ZrNbHfCN2 (Pmmn)

ZrNbHfCN2 was built from Ti2HfCN2 (I4/mmm; itself made from TiN by substitution) by replacing Ti by Nb, then making a 2 + 2 superlattice of Nb and Zr (100) planes.

How was it computed?
We optimised the atoms and lattice with plane-wave PBE in VASP, keeping the symmetry. For comparison we relaxed it with the machine-learned potential PET-OMat-S.

Computing times, on virtual CPUs of a shared server
Method | k-points | One run
PBE (VASP) | 11×5×3 | 3.4 min on 8 CPUs
PET-OMat-S | n/a | under 1 s on 1 CPU
One run is the wall time to compute the 24-atom cell from scratch, at fixed geometry with those k-points, plus any analysis of its bands, orbitals and charges, which differs between methods.

The density of states is a broadened average over interpolated bands, and can be 20% or more from the value at the Fermi level itself. The formation energy's elemental references include diamond-cubic C.

Where are the atoms?
The crystal is orthorhombic (Pmmn). Its primitive cell in POSCAR format:
ZrNbHfCN2
1.0
-3.2254 0 0
0 0 -6.428
0 -13.6522 0
C N Zr Nb Hf
4 8 4 4 4
Direct
0 0.0031 0.5
0 0.5029 0.5
0.5 0.2471 0
0.5 0.7469 0
0 0.9997 0.1659
0 0.4946 0.1689
0.5 0.2554 0.6689
0.5 0.7503 0.6659
0 0.9997 0.8341
0 0.4946 0.8311
0.5 0.2554 0.3311
0.5 0.7503 0.3341
0 0.007 0.6664
0.5 0.743 0.1664
0 0.007 0.3336
0.5 0.743 0.8336
0 0.4988 0.6582
0.5 0.2512 0.1582
0 0.4988 0.3418
0.5 0.2512 0.8418
0 0.9981 0
0 0.4961 0
0.5 0.2539 0.5
0.5 0.7519 0.5

What is known of its stability?
At 0 K, PET-OMat-S finds no imaginary vibration in a supercell of 48 atoms.

What does the calculation predict?
Method | Formation energy (eV/atom) | Volume per atom (Å³) | Bulk modulus (GPa) | Density of states within 0.4 eV of E_F (states/eV per atom)
PBE | −1.309 | 11.79 | n/a | 0.31
PET-OMat-S | −1.312 | 11.88 | 249 | n/a

It has no band gap in PBE, and the states at the Fermi level are mainly Nb d and Zr d.